Relaxed structures: Ga5AlP4As2

In Ga5AlP4As2, every P atom was replaced by N or Sb. Each began in the structure of Ga5AlP4As2, and the atoms and the lattice relaxed within its symmetry.

Ga5AlP4As2 (P3m1), relaxed in HSE12+SOC (our DFT code):
{"group": "P3m1", "cell": {"a": 3.904, "c": 19.464}, "sites": [["Al", "1b", "1/3", "2/3", 0.2286], ["As", "1b", "1/3", "2/3", 0.6108], ["As", "1c", "2/3", "1/3", 0.3903], ["Ga", "1a", 0, 0, 0.4374], ["Ga", "1a", 0, 0, 0.564], ["Ga", "1b", "1/3", "2/3", 0.099], ["Ga", "1c", "2/3", "1/3", 0.7723], ["Ga", "1c", "2/3", "1/3", 0.8994], ["P", "1a", 0, 0, 0.0552], ["P", "1a", 0, 0, 0.9424], ["P", "1b", "1/3", "2/3", 0.7294], ["P", "1c", "2/3", "1/3", 0.2712]]}

Ga5AlN4As2 (P3m1), unstable to distortion according to a learned potential, relaxed in r2SCAN (our DFT code):
{"group": "P3m1", "cell": {"a": 3.074, "c": 22.283}, "sites": [["Al", "1b", "1/3", "2/3", 0.1848], ["As", "1b", "1/3", "2/3", 0.6982], ["As", "1c", "2/3", "1/3", 0.3026], ["Ga", "1a", 0, 0, 0.4363], ["Ga", "1a", 0, 0, 0.5594], ["Ga", "1b", "1/3", "2/3", 0.0716], ["Ga", "1c", "2/3", "1/3", 0.8199], ["Ga", "1c", "2/3", "1/3", 0.9299], ["N", "1a", 0, 0, 0.033], ["N", "1a", 0, 0, 0.9661], ["N", "1b", "1/3", "2/3", 0.7821], ["N", "1c", "2/3", "1/3", 0.216]]}

Ga5AlN4As2 (P3m1), unstable to distortion according to a learned potential, relaxed in PBEsol (our DFT code):
{"group": "P3m1", "cell": {"a": 3.066, "c": 21.62}, "sites": [["Al", "1b", "1/3", "2/3", 0.1902], ["As", "1b", "1/3", "2/3", 0.6868], ["As", "1c", "2/3", "1/3", 0.3129], ["Ga", "1a", 0, 0, 0.4379], ["Ga", "1a", 0, 0, 0.5638], ["Ga", "1b", "1/3", "2/3", 0.0736], ["Ga", "1c", "2/3", "1/3", 0.813], ["Ga", "1c", "2/3", "1/3", 0.9263], ["N", "1a", 0, 0, 0.0329], ["N", "1a", 0, 0, 0.9652], ["N", "1b", "1/3", "2/3", 0.7746], ["N", "1c", "2/3", "1/3", 0.2227]]}

Ga5AlN4As2 (P3m1), unstable to distortion according to a learned potential, relaxed in HSE06 (our DFT code):
{"group": "P3m1", "cell": {"a": 3.077, "c": 21.997}, "sites": [["Al", "1b", "1/3", "2/3", 0.1866], ["As", "1b", "1/3", "2/3", 0.6941], ["As", "1c", "2/3", "1/3", 0.3061], ["Ga", "1a", 0, 0, 0.4353], ["Ga", "1a", 0, 0, 0.5623], ["Ga", "1b", "1/3", "2/3", 0.0714], ["Ga", "1c", "2/3", "1/3", 0.8174], ["Ga", "1c", "2/3", "1/3", 0.9298], ["N", "1a", 0, 0, 0.0333], ["N", "1a", 0, 0, 0.9657], ["N", "1b", "1/3", "2/3", 0.7787], ["N", "1c", "2/3", "1/3", 0.2192]]}

Ga5AlN4As2 (P3m1), unstable to distortion according to a learned potential, relaxed in HSE12+SOC (our DFT code):
{"group": "P3m1", "cell": {"a": 3.07, "c": 22.047}, "sites": [["Al", "1b", "1/3", "2/3", 0.1859], ["As", "1b", "1/3", "2/3", 0.6956], ["As", "1c", "2/3", "1/3", 0.3049], ["Ga", "1a", 0, 0, 0.435], ["Ga", "1a", 0, 0, 0.5618], ["Ga", "1b", "1/3", "2/3", 0.071], ["Ga", "1c", "2/3", "1/3", 0.8183], ["Ga", "1c", "2/3", "1/3", 0.9303], ["N", "1a", 0, 0, 0.0332], ["N", "1a", 0, 0, 0.9659], ["N", "1b", "1/3", "2/3", 0.7797], ["N", "1c", "2/3", "1/3", 0.2185]]}

Ga5AlSb4As2 (P3m1), relaxed in r2SCAN (our DFT code):
{"group": "P3m1", "cell": {"a": 4.251, "c": 20.926}, "sites": [["Al", "1b", "1/3", "2/3", 0.2321], ["As", "1b", "1/3", "2/3", 0.597], ["As", "1c", "2/3", "1/3", 0.4044], ["Ga", "1a", 0, 0, 0.4416], ["Ga", "1a", 0, 0, 0.5598], ["Ga", "1b", "1/3", "2/3", 0.1124], ["Ga", "1c", "2/3", "1/3", 0.7682], ["Ga", "1c", "2/3", "1/3", 0.8856], ["Sb", "1a", 0, 0, 0.0662], ["Sb", "1a", 0, 0, 0.9313], ["Sb", "1b", "1/3", "2/3", 0.7232], ["Sb", "1c", "2/3", "1/3", 0.2781]]}

Ga5AlSb4As2 (P3m1), relaxed in PBEsol (our DFT code):
{"group": "P3m1", "cell": {"a": 4.234, "c": 20.89}, "sites": [["Al", "1b", "1/3", "2/3", 0.2322], ["As", "1b", "1/3", "2/3", 0.5966], ["As", "1c", "2/3", "1/3", 0.405], ["Ga", "1a", 0, 0, 0.4417], ["Ga", "1a", 0, 0, 0.5599], ["Ga", "1b", "1/3", "2/3", 0.1125], ["Ga", "1c", "2/3", "1/3", 0.7681], ["Ga", "1c", "2/3", "1/3", 0.8853], ["Sb", "1a", 0, 0, 0.0662], ["Sb", "1a", 0, 0, 0.9313], ["Sb", "1b", "1/3", "2/3", 0.723], ["Sb", "1c", "2/3", "1/3", 0.2784]]}

Ga5AlSb4As2 (P3m1), relaxed in WC (GPAW):
{"group": "P3m1", "cell": {"a": 4.241, "c": 20.918}, "sites": [["Al", "1b", "1/3", "2/3", 0.2324], ["As", "1b", "1/3", "2/3", 0.5968], ["As", "1c", "2/3", "1/3", 0.4045], ["Ga", "1a", 0, 0, 0.4415], ["Ga", "1a", 0, 0, 0.5598], ["Ga", "1b", "1/3", "2/3", 0.1124], ["Ga", "1c", "2/3", "1/3", 0.7681], ["Ga", "1c", "2/3", "1/3", 0.8856], ["Sb", "1a", 0, 0, 0.066], ["Sb", "1a", 0, 0, 0.9316], ["Sb", "1b", "1/3", "2/3", 0.723], ["Sb", "1c", "2/3", "1/3", 0.2782]]}

Ga5AlSb4As2 (P3m1), relaxed in HSE06 (our DFT code):
{"group": "P3m1", "cell": {"a": 4.256, "c": 20.966}, "sites": [["Al", "1b", "1/3", "2/3", 0.2321], ["As", "1b", "1/3", "2/3", 0.5977], ["As", "1c", "2/3", "1/3", 0.4035], ["Ga", "1a", 0, 0, 0.4412], ["Ga", "1a", 0, 0, 0.56], ["Ga", "1b", "1/3", "2/3", 0.112], ["Ga", "1c", "2/3", "1/3", 0.7682], ["Ga", "1c", "2/3", "1/3", 0.8863], ["Sb", "1a", 0, 0, 0.0659], ["Sb", "1a", 0, 0, 0.932], ["Sb", "1b", "1/3", "2/3", 0.723], ["Sb", "1c", "2/3", "1/3", 0.2781]]}

Ga5AlSb4As2 (P3m1), relaxed in HSE12+SOC (our DFT code):
{"group": "P3m1", "cell": {"a": 4.245, "c": 20.931}, "sites": [["Al", "1b", "1/3", "2/3", 0.2321], ["As", "1b", "1/3", "2/3", 0.5977], ["As", "1c", "2/3", "1/3", 0.4035], ["Ga", "1a", 0, 0, 0.4412], ["Ga", "1a", 0, 0, 0.5601], ["Ga", "1b", "1/3", "2/3", 0.1119], ["Ga", "1c", "2/3", "1/3", 0.7682], ["Ga", "1c", "2/3", "1/3", 0.8863], ["Sb", "1a", 0, 0, 0.0658], ["Sb", "1a", 0, 0, 0.932], ["Sb", "1b", "1/3", "2/3", 0.7229], ["Sb", "1c", "2/3", "1/3", 0.2783]]}
